Tetragonal Ba3Ca2Bi2O2 from first principles

Ba3Ca2Bi2O2 was built from Sr5Bi2O2 (P4/mmm) by replacing 40% of the Sr by Ca in an ordered pattern, then replacing Sr by Ba.

Method
r2SCAN: meta-GGA DFT (our DFT code), gave the structure
HSE06: hybrid DFT (our DFT code), relaxed for itself
PBEsol: plane-wave DFT (our DFT code), relaxed for itself
MACE-MPA-0: machine-learned potential, relaxed for itself

Computing times, on virtual CPUs of a shared AMD EPYC server
Method | k-points | One run
r2SCAN (our DFT code) | 7×7×3 | 79 s on 1 CPU
PBEsol (our DFT code) | 7×7×3 | 44 s on 1 CPU
r2SCAN+D3(BJ) (VASP) | 7×7×3 | not given
HSE06 (our DFT code) | 7×7×3 | 54 s on 6 CPUs
HSE12s (our DFT code) | 7×7×3 | 54 s on 6 CPUs
MACE-MPA-0 | n/a | under 1 s on 1 CPU
One run is the wall time to compute the 9-atom cell from scratch, at fixed geometry with those k-points, plus any analysis of its bands, orbitals and charges, which differs between methods.

A machine-learned potential finds that this structure, once disturbed, distorts and gains at least 54 meV per atom. Spin-orbit coupling is left out of the properties listed below, though the crystal holds Bi.

Structure
The crystal is tetragonal (P-4m2). Its primitive cell in fractional coordinates:
a, b, c = 5.174, 5.174, 10.295 Å; α, β, γ = 90°, 90°, 90°
O 0 0 0.2496
O 0 0 0.7504
Ba 0 0 0
Ba 0 0.5 0.7145
Ba 0.5 0 0.2855
Ca 0 0.5 0.2838
Ca 0.5 0 0.7163
Bi 0.5 0.5 0
Bi 0.5 0.5 0.5

Stability
At 0 K, r2SCAN finds it unstable, with imaginary vibration at the zone centre (down to 199i cm⁻¹).

Properties
Property | r2SCAN | HSE06 | PBEsol | MACE-MPA-0
Band gap (eV) | 0.71 | 0.90 | 0.30 | n/a
Formation energy (eV/atom) | −1.831 | −1.713 | −1.671 | −1.650
Volume per atom (Å³) | 30.63 | 30.50 | 29.57 | 31.72
Harmonic-mean electron mass (m_e) | 0.239 | 0.201 | 0.178 | n/a
Harmonic-mean hole mass (m_e) | 0.22 | 0.20 | 0.16 | n/a
Highest TO phonon at Γ (cm⁻¹) | 368 | 372 | 364 | 333

In r2SCAN the gap is direct; the valence edge is mainly Bi p; the conduction edge is mainly Ba d and Ca d.